Relaxed structures: MgZn2Se3

One point defect at a time was put into MgZn2Se3: Mg vacancy; Se vacancy (next to 4 Zn); Cu interstitial. The perfect cell has 30 atoms. Its lattice was held, and the atoms relaxed.

A neutral Mg vacancy in MgZn2Se3 (I-4m2), 30-atom cell, spin-polarized, relaxed in r2SCAN:
{"group": "I-4", "cell": {"a": 9.091, "c": 17.34}, "sites": [["Mg", "8g", 0.1149, 0.6958, 0.4999], ["Se", "2c", 0, 0.5, 0.25], ["Se", "4f", 0, 0.5, 0.5887], ["Se", "8g", 0.091, 0.1812, 0.0891], ["Se", "8g", 0.0941, 0.2055, 0.4118], ["Se", "8g", 0.1022, 0.2014, 0.7478], ["Zn", "4e", 0, 0, 0.3322], ["Zn", "8g", 0.0969, 0.7033, 0.169], ["Zn", "8g", 0.0974, 0.7042, 0.8316]]}

A neutral Mg vacancy in MgZn2Se3 (I-4m2), 30-atom cell, spin-polarized, relaxed in PBEsol:
{"group": "I-4", "cell": {"a": 9.044, "c": 17.29}, "sites": [["Mg", "8g", 0.1168, 0.6952, 0.9991], ["Se", "2d", 0, 0.5, 0.75], ["Se", "4f", 0, 0.5, 0.0894], ["Se", "8g", 0.0883, 0.1757, 0.5877], ["Se", "8g", 0.0939, 0.206, 0.9109], ["Se", "8g", 0.1023, 0.2015, 0.248], ["Zn", "4e", 0, 0, 0.1682], ["Zn", "8g", 0.0946, 0.7039, 0.6686], ["Zn", "8g", 0.0986, 0.7057, 0.3321]]}

A neutral Mg vacancy in MgZn2Se3 (I-4m2), 30-atom cell, spin-polarized, relaxed in r2SCAN+D3(BJ):
{"group": "I-4", "cell": {"a": 9.04, "c": 17.249}, "sites": [["Mg", "8g", 0.1168, 0.6955, 0.4999], ["Se", "2c", 0, 0.5, 0.25], ["Se", "4f", 0, 0.5, 0.5884], ["Se", "8g", 0.0892, 0.1775, 0.0881], ["Se", "8g", 0.0932, 0.2063, 0.412], ["Se", "8g", 0.1027, 0.2016, 0.7475], ["Zn", "4e", 0, 0, 0.3325], ["Zn", "8g", 0.0962, 0.7036, 0.1688], ["Zn", "8g", 0.0969, 0.7049, 0.8319]]}

A neutral Se vacancy (next to 4 Zn) in MgZn2Se3 (I-4m2), 30-atom cell, relaxed in r2SCAN:
29
Lattice="4.0656 8.1311 0 8.1311 -4.0656 0 -2.0328 6.0983 -8.6699" pbc="T T T"
Mg 6.051 6.104 -8.639
Mg 2.048 10.168 -8.639
Se -0.033 6.124 -7.116
Se 4.014 6.13 -7.061
Se 8.115 6.104 -7.078
Se 4.084 10.143 -7.061
Se 8.131 10.149 -7.116
Zn -0.423 4.078 -5.933
Zn 4.457 4.064 -5.933
Zn 8.197 4.09 -5.641
Zn 4.049 8.137 -5.553
Zn 8.033 8.117 -5.641
Se 6.026 -0.034 -4.247
Se 6.138 4.11 -4.247
Se 2.022 7.906 -4.221
Se 6.077 8.366 -4.221
Zn 2.013 2.798 -3.057
Zn 2.02 5.341 -3.057
Zn 10.176 5.95 -2.915
Zn 6.054 6.257 -2.914
Zn 6.082 2.038 -2.831
Se 8.146 -1.987 -1.561
Se 4.018 6.063 -1.561
Se 8.158 2.003 -1.54
Se 4.007 2.072 -1.54
Se 8.115 6.104 -1.544
Mg 4.049 8.136 -0.088
Mg 4.041 0.015 -0.023
Mg 8.123 4.061 -0.024

A neutral Se vacancy (next to 4 Zn) in MgZn2Se3 (I-4m2), 30-atom cell, relaxed in PBEsol:
29
Lattice="4.0447 8.0894 0 8.0894 -4.0447 0 -2.0223 6.067 -8.6448" pbc="T T T"
Mg 6.019 6.066 -8.616
Mg 2.038 10.123 -8.616
Se -0.032 6.095 -7.079
Se 8.088 10.095 -7.079
Se 3.992 6.106 -7.026
Se 8.073 6.072 -7.043
Se 4.065 10.083 -7.026
Zn 4.417 4.045 -5.892
Zn -0.405 4.055 -5.892
Zn 8.152 4.069 -5.619
Zn 7.995 8.076 -5.619
Zn 4.028 8.095 -5.528
Se 5.992 -0.039 -4.224
Se 6.11 4.094 -4.224
Se 2.01 7.848 -4.198
Se 6.047 8.341 -4.198
Zn 2.005 2.775 -3.084
Zn 2.008 5.321 -3.083
Zn 10.126 5.913 -2.906
Zn 6.021 6.232 -2.905
Zn 6.051 2.027 -2.823
Se 8.121 -1.979 -1.583
Se 8.131 1.986 -1.56
Se 3.972 2.069 -1.56
Se 3.981 6.034 -1.583
Se 8.073 6.072 -1.551
Mg 4.028 8.095 -0.086
Mg 4.02 0.022 -0.025
Mg 8.082 4.033 -0.025

A neutral Se vacancy (next to 4 Zn) in MgZn2Se3 (I-4m2), 30-atom cell, relaxed in r2SCAN+D3(BJ):
29
Lattice="4.0428 8.0857 0 8.0857 -4.0428 0 -2.0214 6.0642 -8.6246" pbc="T T T"
Mg 6.019 6.063 -8.594
Mg 2.035 10.119 -8.594
Se -0.03 6.085 -7.072
Se 8.084 10.097 -7.071
Se 3.988 6.097 -7.024
Se 8.069 6.069 -7.037
Se 4.066 10.085 -7.024
Zn 4.381 4.045 -5.862
Zn -0.371 4.052 -5.862
Zn 8.141 4.065 -5.612
Zn 7.999 8.074 -5.612
Zn 4.027 8.091 -5.53
Se 6.001 -0.039 -4.216
Se 6.096 4.092 -4.217
Se 2.008 7.851 -4.198
Se 6.046 8.331 -4.197
Zn 2.004 2.772 -3.093
Zn 2.007 5.323 -3.093
Zn 10.122 5.91 -2.891
Zn 6.017 6.228 -2.891
Zn 6.048 2.027 -2.811
Se 8.119 -1.979 -1.562
Se 3.977 6.032 -1.562
Se 8.125 1.983 -1.542
Se 3.971 2.07 -1.541
Se 8.069 6.069 -1.53
Mg 4.027 8.091 -0.082
Mg 4.015 0.025 -0.025
Mg 8.082 4.028 -0.025

A neutral Cu interstitial in MgZn2Se3 (I-4m2), 30-atom cell, relaxed in r2SCAN:
{"group": "I-4", "cell": {"a": 9.091, "c": 17.34}, "sites": [["Cu", "2d", 0, 0.5, 0.75], ["Mg", "2c", 0, 0.5, 0.25], ["Mg", "8g", 0.1009, 0.197, 0.7504], ["Se", "2b", 0, 0, 0.5], ["Se", "4e", 0, 0, 0.16], ["Se", "8g", 0.0971, 0.6991, 0.9987], ["Se", "8g", 0.1023, 0.7059, 0.6604], ["Se", "8g", 0.1038, 0.6975, 0.3386], ["Zn", "4f", 0, 0.5, 0.5823], ["Zn", "8g", 0.0914, 0.206, 0.422], ["Zn", "8g", 0.1003, 0.1989, 0.0798]]}

A neutral Cu interstitial in MgZn2Se3 (I-4m2), 30-atom cell, relaxed in PBEsol:
{"group": "I-4", "cell": {"a": 9.044, "c": 17.29}, "sites": [["Cu", "2d", 0, 0.5, 0.75], ["Mg", "2c", 0, 0.5, 0.25], ["Mg", "8g", 0.1007, 0.1969, 0.7505], ["Se", "2b", 0, 0, 0.5], ["Se", "4e", 0, 0, 0.1589], ["Se", "8g", 0.0971, 0.699, 0.9987], ["Se", "8g", 0.1021, 0.7056, 0.6599], ["Se", "8g", 0.1037, 0.6976, 0.3394], ["Zn", "4f", 0, 0.5, 0.5824], ["Zn", "8g", 0.0915, 0.2061, 0.4222], ["Zn", "8g", 0.1003, 0.199, 0.0794]]}

A neutral Cu interstitial in MgZn2Se3 (I-4m2), 30-atom cell, relaxed in r2SCAN+D3(BJ):
{"group": "I-4", "cell": {"a": 9.04, "c": 17.249}, "sites": [["Cu", "2b", 0, 0, 0.5], ["Mg", "2a", 0, 0, 0], ["Mg", "8g", 0.1007, 0.6972, 0.5004], ["Se", "2c", 0, 0.5, 0.25], ["Se", "4f", 0, 0.5, 0.5901], ["Se", "8g", 0.0969, 0.1988, 0.7484], ["Se", "8g", 0.103, 0.2072, 0.4102], ["Se", "8g", 0.1041, 0.1974, 0.0886], ["Zn", "4e", 0, 0, 0.3331], ["Zn", "8g", 0.0908, 0.7066, 0.1722], ["Zn", "8g", 0.1001, 0.6989, 0.8297]]}
